Relaxed structures: CsRbTl2BrCl5

In CsRbTl2BrCl5, every Tl atom was replaced by Al, Ga or In. Each began in the structure of CsRbTl2BrCl5, and the atoms and the lattice relaxed within its symmetry.

CsRbAl2BrCl5 (Imm2), held on the lattice of CsRbTl2BrCl5, relaxed in PBEsol (VASP):
{"group": "Imm2", "cell": {"a": 7.739, "b": 7.888, "c": 11.362}, "sites": [["Al", "2a", 0, 0, 0.4764], ["Al", "2a", 0, 0, 0.9863], ["Br", "2a", 0, 0, 0.7763], ["Cl", "2a", 0, 0, 0.2755], ["Cl", "8e", 0.2081, 0.2036, 0.0206], ["Cs", "2b", 0, 0.5, 0.2149], ["Rb", "2b", 0, 0.5, 0.6881]]}
